Relaxed structures: Sr2Ca2As2O

Biaxial strain was applied to Sr2Ca2As2O in the (100) plane. Positive strain is tensile. Indices refer to the conventional cell of the ordered crystal (Cmm2). On the tetragonal axes of the simpler crystal in which Ca and Sr aren't told apart, (100) is of the type {110}. The atoms and the rest of the lattice relaxed, so that the only stress is the imposed one.

Sr2Ca2As2O (Cmm2), relaxed in r2SCAN (VASP):
{"group": "Cmm2", "cell": {"a": 6.638, "b": 15.907, "c": 6.681}, "sites": [["As", "4e", 0, 0.1338, 0.5125], ["As", "4e", 0, 0.361, 0.9967], ["Ca", "4d", 0.2497, 0, 0.7509], ["Ca", "4e", 0, 0.1722, 0.9825], ["O", "2a", 0, 0, 0.9856], ["O", "2b", 0, 0.5, 0.5162], ["Sr", "4d", 0.2492, 0, 0.2503], ["Sr", "4e", 0, 0.327, 0.5062]]}

Sr2Ca2As2O (Cmm2), relaxed in PBEsol (VASP):
{"group": "Cmm2", "cell": {"a": 6.582, "b": 15.77, "c": 6.623}, "sites": [["As", "4e", 0, 0.1337, 0.4877], ["As", "4e", 0, 0.361, 0.0031], ["Ca", "4d", 0.2498, 0, 0.2491], ["Ca", "4e", 0, 0.172, 0.0171], ["O", "2a", 0, 0, 0.0149], ["O", "2b", 0, 0.5, 0.4834], ["Sr", "4d", 0.2493, 0, 0.7498], ["Sr", "4e", 0, 0.327, 0.4939]]}

Sr2Ca2As2O (Cmm2), -2% biaxial strain in the (100) plane, relaxed in r2SCAN (VASP):
{"group": "Cmm2", "cell": {"a": 6.718, "b": 15.589, "c": 6.548}, "sites": [["As", "4e", 0, 0.1337, 0.4898], ["As", "4e", 0, 0.3609, 0.0032], ["Ca", "4d", 0.2499, 0, 0.2492], ["Ca", "4e", 0, 0.1717, 0.0139], ["O", "2a", 0, 0, 0.0147], ["O", "2b", 0, 0.5, 0.4836], ["Sr", "4d", 0.2496, 0, 0.75], ["Sr", "4e", 0, 0.3271, 0.4948]]}

Sr2Ca2As2O (Cmm2), -2% biaxial strain in the (100) plane, relaxed in PBEsol (VASP):
{"group": "Cmm2", "cell": {"a": 6.662, "b": 15.454, "c": 6.49}, "sites": [["As", "4e", 0, 0.1336, 0.4898], ["As", "4e", 0, 0.3608, 0.0031], ["Ca", "4d", 0.25, 0, 0.2492], ["Ca", "4e", 0, 0.1715, 0.0137], ["O", "2a", 0, 0, 0.0152], ["O", "2b", 0, 0.5, 0.4832], ["Sr", "4d", 0.2497, 0, 0.7501], ["Sr", "4e", 0, 0.3271, 0.4949]]}

Sr2Ca2As2O (Cmm2), -1% biaxial strain in the (100) plane, relaxed in r2SCAN (VASP):
{"group": "Cmm2", "cell": {"a": 6.676, "b": 15.748, "c": 6.615}, "sites": [["As", "4e", 0, 0.1338, 0.4888], ["As", "4e", 0, 0.3609, 0.0032], ["Ca", "4d", 0.2498, 0, 0.2492], ["Ca", "4e", 0, 0.172, 0.0156], ["O", "2a", 0, 0, 0.0145], ["O", "2b", 0, 0.5, 0.4837], ["Sr", "4d", 0.2494, 0, 0.7499], ["Sr", "4e", 0, 0.327, 0.4943]]}

Sr2Ca2As2O (Cmm2), -1% biaxial strain in the (100) plane, relaxed in PBEsol (VASP):
{"group": "Cmm2", "cell": {"a": 6.621, "b": 15.612, "c": 6.557}, "sites": [["As", "4e", 0, 0.1337, 0.4889], ["As", "4e", 0, 0.3609, 0.0031], ["Ca", "4d", 0.2499, 0, 0.2491], ["Ca", "4e", 0, 0.1718, 0.0153], ["O", "2a", 0, 0, 0.0151], ["O", "2b", 0, 0.5, 0.4833], ["Sr", "4d", 0.2495, 0, 0.75], ["Sr", "4e", 0, 0.327, 0.4944]]}

Sr2Ca2As2O (Cmm2), +1% biaxial strain in the (100) plane, relaxed in r2SCAN (VASP):
{"group": "Cmm2", "cell": {"a": 6.601, "b": 16.066, "c": 6.748}, "sites": [["As", "4e", 0, 0.1337, 0.4861], ["As", "4e", 0, 0.3611, 0.0033], ["Ca", "4d", 0.2497, 0, 0.249], ["Ca", "4e", 0, 0.1724, 0.0197], ["O", "2a", 0, 0, 0.0142], ["O", "2b", 0, 0.5, 0.4839], ["Sr", "4d", 0.2491, 0, 0.7496], ["Sr", "4e", 0, 0.327, 0.4933]]}

Sr2Ca2As2O (Cmm2), +1% biaxial strain in the (100) plane, relaxed in PBEsol (VASP):
{"group": "Cmm2", "cell": {"a": 6.545, "b": 15.927, "c": 6.689}, "sites": [["As", "4e", 0, 0.1337, 0.5137], ["As", "4e", 0, 0.3611, 0.9969], ["Ca", "4d", 0.2498, 0, 0.7509], ["Ca", "4e", 0, 0.1722, 0.9808], ["O", "2a", 0, 0, 0.9853], ["O", "2b", 0, 0.5, 0.5165], ["Sr", "4d", 0.2492, 0, 0.2503], ["Sr", "4e", 0, 0.3271, 0.5066]]}

Sr2Ca2As2O (Cmm2), +2% biaxial strain in the (100) plane, relaxed in r2SCAN (VASP):
{"group": "Cmm2", "cell": {"a": 6.566, "b": 16.225, "c": 6.815}, "sites": [["As", "4e", 0, 0.1336, 0.4844], ["As", "4e", 0, 0.3613, 0.0034], ["Ca", "4d", 0.2497, 0, 0.2489], ["Ca", "4e", 0, 0.1725, 0.0222], ["O", "2a", 0, 0, 0.014], ["O", "2b", 0, 0.5, 0.4839], ["Sr", "4d", 0.2489, 0, 0.7494], ["Sr", "4e", 0, 0.3271, 0.4927]]}

Sr2Ca2As2O (Cmm2), +2% biaxial strain in the (100) plane, relaxed in PBEsol (VASP):
{"group": "Cmm2", "cell": {"a": 6.51, "b": 16.085, "c": 6.755}, "sites": [["As", "4e", 0, 0.1336, 0.4847], ["As", "4e", 0, 0.3613, 0.0032], ["Ca", "4d", 0.2497, 0, 0.249], ["Ca", "4e", 0, 0.1724, 0.0217], ["O", "2a", 0, 0, 0.0145], ["O", "2b", 0, 0.5, 0.4836], ["Sr", "4d", 0.249, 0, 0.7496], ["Sr", "4e", 0, 0.3271, 0.4928]]}

Sr2Ca2As2O (Cmm2), +2% biaxial strain in the (100) plane, other dimensions held, relaxed in r2SCAN (VASP):
{"group": "Cmm2", "cell": {"a": 6.638, "b": 16.225, "c": 6.815}, "sites": [["As", "4e", 0, 0.1335, 0.4845], ["As", "4e", 0, 0.3615, 0.0034], ["Ca", "4d", 0.2496, 0, 0.249], ["Ca", "4e", 0, 0.1725, 0.0223], ["O", "2a", 0, 0, 0.0139], ["O", "2b", 0, 0.5, 0.4839], ["Sr", "4d", 0.2489, 0, 0.7495], ["Sr", "4e", 0, 0.3272, 0.4925]]}

Sr2Ca2As2O (Cmm2), +2% biaxial strain in the (100) plane, other dimensions held, relaxed in PBEsol (VASP):
{"group": "Cmm2", "cell": {"a": 6.582, "b": 16.085, "c": 6.755}, "sites": [["As", "4e", 0, 0.1335, 0.4848], ["As", "4e", 0, 0.3614, 0.0032], ["Ca", "4d", 0.2496, 0, 0.249], ["Ca", "4e", 0, 0.1723, 0.0219], ["O", "2a", 0, 0, 0.0144], ["O", "2b", 0, 0.5, 0.4836], ["Sr", "4d", 0.249, 0, 0.7496], ["Sr", "4e", 0, 0.3272, 0.4926]]}
